Crystal record: Cs2KIrO6 (Fm-3m)

The starting structure is a calculated one from the Alexandria database (agm004935148).

Method
VASP relaxed the cell in PBEsol, with PBE PAW potentials (O, K_sv, Cs_sv, Ir), a 520 eV cutoff, Gaussian smearing of 0.02 eV. That geometry also served for the hybrid HSE06 (Quantum ESPRESSO). A copy was also relaxed with the machine-learned potential MACE-MPA-0.

Computing times, on virtual CPUs of a shared AMD EPYC server
Method | k-points | One run
PBEsol (VASP) | 5×5×5 | not given
r2SCAN (VASP) | 5×5×5 | not given
TASK (VASP) | 5×5×5 | not given
HSE06 (Quantum ESPRESSO) | 3×3×3 | 5.3 min on 16 CPUs
SOGGA11-X (VASP) | 3×3×3 | not given
MACE-MPA-0 | n/a | under 1 s on 1 CPU
One run is the wall time to compute the 10-atom cell from scratch, at fixed geometry with those k-points, plus any analysis of its bands, orbitals and charges, which differs between methods. Semilocal runs correct the energies, forces and stresses of SOGGA11-X (VASP) for a coarse k-mesh, and a single run's time leaves them out.

The HSE06 k-mesh misses a band edge, which was reached by a step of 0.16 eV along the PBEsol bands. Spin-orbit coupling is left out of the properties listed below, though the crystal holds Ir.

Structure
The crystal is cubic (Fm-3m). Its primitive cell in extended XYZ format, in Å:
10
Lattice="0 4.467 4.467 4.467 0 4.467 4.467 4.467 0" pbc="T T T"
O 2.613 4.467 4.467
O 6.321 4.467 4.467
O 4.467 2.613 4.467
O 4.467 6.321 4.467
O 4.467 4.467 2.613
O 4.467 4.467 6.321
K 0 0 0
Cs 2.234 2.234 2.234
Cs 6.701 6.701 6.701
Ir 4.467 4.467 4.467

Properties
Method | Band gap (eV) | Formation energy (eV/atom) | Volume per atom (Å³) | Bulk modulus (GPa)
PBEsol | 0.49 | −1.107 | 17.83 | 40
HSE06 | 1.48 | n/a | n/a | n/a
MACE-MPA-0 | n/a | −1.186 | 19.19 | 34

In PBEsol the gap is nearly direct; the valence edge is mainly O p; the conduction edge is mainly Ir d and O p. SOGGA11-X typically makes a semiconductor's gap 1.6 eV too wide. The hybrid SOGGA11-X in the program VASP disagrees on the band gap, giving 3.21 eV. Local-orbital LDA in the program SIESTA disagrees on the formation energy, giving −1.503 eV/atom.

Stability
At 0 K, PBEsol finds no imaginary vibration at the zone centre.